Computed properties of V2Hf2O7 (C2/m)

This crystal was modelled from V2Ti2O7 (C2/m) by replacing Ti by Hf.

We optimised the atoms and lattice with plane-wave r2SCAN in VASP, keeping the symmetry. We then ran the hybrid HSE06 (VASP) on the result. For comparison we relaxed it with PBEsol (VASP).

Computing times, on virtual CPUs of a shared Intel Xeon server
Method | k-points | One run
r2SCAN (VASP) | 6×6×6 | 3.3 min on 8 CPUs
PBEsol (VASP) | 6×6×6 | 3.7 min on 4 CPUs
MS0 (VASP) | 6×6×6 | 4.3 min on 8 CPUs
HSE06 (VASP) | 4×4×4 | 52 min on 16 CPUs
One run is the wall time to compute the 11-atom cell from scratch, at fixed geometry with those k-points, plus any analysis of its bands, orbitals and charges, which differs between methods.

A machine-learned potential finds that this structure, once disturbed, distorts and gains at least 114 meV per atom. Bulk V2Hf2O7 was computed with parallel spins. At its relaxed geometry under PBEsol, one antiparallel start ends about 65 meV per magnetic atom higher, and no other order was tried.

The crystal is monoclinic (C2/m). Its primitive cell in POSCAR format:
V2Hf2O7
1.0
3.287 -4.2008 0.0158
3.287 4.2008 0.0158
-0.8059 0 5.2577
O Hf V
7 2 2
Direct
0 0 0.5
0.4419 0.4419 0.7535
0.5581 0.5581 0.2465
0.036 0.4314 0.2066
0.964 0.5686 0.7934
0.5686 0.964 0.7934
0.4314 0.036 0.2066
0.2641 0.2641 0.406
0.7359 0.7359 0.594
0.6939 0.3061 0
0.3061 0.6939 0

Property | Method and value
Band gap (eV) | r2SCAN gives 0.88, HSE06 gives 2.88, PBEsol gives 0.04
Formation energy (eV/atom) | r2SCAN gives −3.085, PBEsol gives −2.752
Spin moment per atom (μB) | r2SCAN gives 0.36, HSE06 gives 0.36, PBEsol gives 0.36
Volume per atom (Å³) | r2SCAN gives 13.21, PBEsol gives 13.02

In r2SCAN the valence edge is mainly V d and O p; the conduction edge is mainly V d. PBEsol+DMFT in the program w2dynamics has no result, as its Monte Carlo chains stayed in different states.

At 0 K, the machine-learned potential PET-OMat-S finds it unstable, with imaginary vibration at the zone centre (down to 59i cm⁻¹).